Crystal record: ScGa3Al2N6 (Cm)

The starting structure is that of AlN (P6_3mc), with 1/2 of the Al replaced by Ga and 1/6 of the Al replaced by Sc in one ordered arrangement.

VASP relaxed the cell in PBE, with PBE PAW potentials (N, Al, Sc_sv, Ga_d), a 520 eV cutoff, Gaussian smearing of 0.02 eV. A copy was also relaxed with the machine-learned potential PET-OMAD-S.

Computing times, on virtual CPUs of a shared server
Method | k-points | One run
PBE (VASP) | 9×9×4 | 3.7 min on 6 CPUs
PET-OMAD-S | n/a | under 1 s on 1 CPU
One run is the wall time to compute the 12-atom cell from scratch, at fixed geometry with those k-points, plus any analysis of its bands, orbitals and charges, which differs between methods.

data_ScGa3Al2N6
_symmetry_space_group_name_H-M 'Cm'
_symmetry_Int_Tables_number 8
_cell_length_a 11.811
_cell_length_b 3.234
_cell_length_c 7.685
_cell_angle_alpha 90
_cell_angle_beta 104.48
_cell_angle_gamma 90
loop_
_atom_site_label
_atom_site_fract_x
_atom_site_fract_y
_atom_site_fract_z
N1 0.2609 0 0.4207
N2 0.9945 0 0.3563
N3 0.9255 0 0.7319
N4 0.6543 0 0.687
N5 0.5973 0 0.0664
N6 0.3077 0 0.9993
Al1 0.7752 0 0.5608
Al2 0.719 0 0.9376
Sc1 0.39 0 0.2763
Ga1 0.0589 0 0.6161
Ga2 0.4413 0 0.8842
Ga3 0.1155 0 0.2235

Sc has 4 N at 2.03 to 2.11 Å; Al has 4 N at 1.89 to 1.94 Å; Ga has 4 N at 1.95 to 2.02 Å.

At 0 K, PET-OMAD-S finds no imaginary vibration in a supercell of 24 atoms.

Band gap (eV): PBE gives 2.66
Formation energy (eV/atom): PBE gives −0.936, PET-OMAD-S gives −1.061
Volume per atom (Å³): PBE gives 11.84, PET-OMAD-S gives 11.51
Bulk modulus (GPa): PET-OMAD-S gives 176
Harmonic-mean electron mass (m_e): PBE gives 0.241

In PBE the gap is direct; the valence edge is mainly N p; the conduction edge is mainly N s and Ga s.